Relaxed structures: PbSnSeTe

A uniaxial stress strained PbSnSeTe along [110]. Positive strain is tensile. Indices refer to the conventional cell of the ordered crystal (P4/mmm). The atoms and the rest of the lattice relaxed, so that the only stress is the imposed one.

PbSnSeTe (P4/mmm), -2% uniaxial strain along [110], relaxed in LDA (Quantum ESPRESSO):
{"group": "Cmmm", "cell": {"a": 6.046, "b": 6.173, "c": 6.144}, "sites": [["Pb", "2a", 0, 0, 0], ["Se", "2d", 0, 0, 0.5], ["Sn", "2c", 0, 0.5, 0.5], ["Te", "2b", 0, 0.5, 0]]}

PbSnSeTe (P4/mmm), -1% uniaxial strain along [110], relaxed in LDA (Quantum ESPRESSO):
{"group": "Cmmm", "cell": {"a": 6.108, "b": 6.172, "c": 6.141}, "sites": [["Pb", "2a", 0, 0, 0], ["Se", "2d", 0, 0, 0.5], ["Sn", "2c", 0, 0.5, 0.5], ["Te", "2b", 0, 0.5, 0]]}

PbSnSeTe (P4/mmm), +1% uniaxial strain along [110], relaxed in LDA (Quantum ESPRESSO):
{"group": "Cmmm", "cell": {"a": 6.167, "b": 6.231, "c": 6.135}, "sites": [["Pb", "2a", 0, 0, 0], ["Se", "2d", 0, 0, 0.5], ["Sn", "2c", 0, 0.5, 0.5], ["Te", "2b", 0, 0.5, 0]]}

PbSnSeTe (P4/mmm), +2% uniaxial strain along [110], relaxed in LDA (Quantum ESPRESSO):
{"group": "Cmmm", "cell": {"a": 6.165, "b": 6.293, "c": 6.132}, "sites": [["Pb", "2a", 0, 0, 0], ["Se", "2d", 0, 0, 0.5], ["Sn", "2c", 0, 0.5, 0.5], ["Te", "2b", 0, 0.5, 0]]}

PbSnSeTe (P4/mmm), +2% uniaxial strain along [110], other dimensions held, relaxed in LDA (Quantum ESPRESSO):
{"group": "Cmmm", "cell": {"a": 6.17, "b": 6.293, "c": 6.138}, "sites": [["Pb", "2a", 0, 0, 0], ["Se", "2d", 0, 0, 0.5], ["Sn", "2c", 0, 0.5, 0.5], ["Te", "2b", 0, 0.5, 0]]}
